Trigonal Lu2SbBi from first principles

This crystal was modelled from La2SbBi (R-3m; itself made from LaBi by substitution) by replacing La by Lu.

The geometry is from PBEsol (VASP, 500 eV cutoff) under symmetry constraints. Values from the machine-learned potential PET-OMat-S follow a separate relaxation.

Computing times, on virtual CPUs of a shared server
Method | k-points | One run
PBEsol (VASP) | 9×9×9 | 1.8 min on 1 CPU
r2SCAN (VASP) | 9×9×9 | 3.8 min on 2 CPUs
PET-OMat-S | n/a | under 1 s on 1 CPU
One run is the wall time to compute the 4-atom cell from scratch, at fixed geometry with those k-points, plus any analysis of its bands, orbitals and charges, which differs between methods.

The density of states is a broadened average over interpolated bands, and can be 20% or more from the value at the Fermi level itself. The Fermi velocity is from interpolated bands, which at times puts it 10 to 20% too low.

The crystal is trigonal, R-3m (No. 166, hexagonal axes), with a = 4.286 Å, c = 21.006 Å. Its sites are Sb 3b (0, 0, 1/2); Lu 6c (0, 0, 0.2481); Bi 3a (0, 0, 0).

At 0 K, PET-OMat-S finds no imaginary vibration in a supercell of 16 atoms.

Formation energy (eV/atom): PBEsol gives −0.918, PET-OMat-S gives −0.846
Volume per atom (Å³): PBEsol gives 27.85, PET-OMat-S gives 29.35
Bulk modulus (GPa): PET-OMat-S gives 55
Density of states at E_F (states/eV per atom): PBEsol gives 0.16
Mean Fermi velocity (10⁵ m/s): PBEsol gives 7.5

It has no band gap in PBEsol, and the states at the Fermi level are mainly Lu d and Bi p.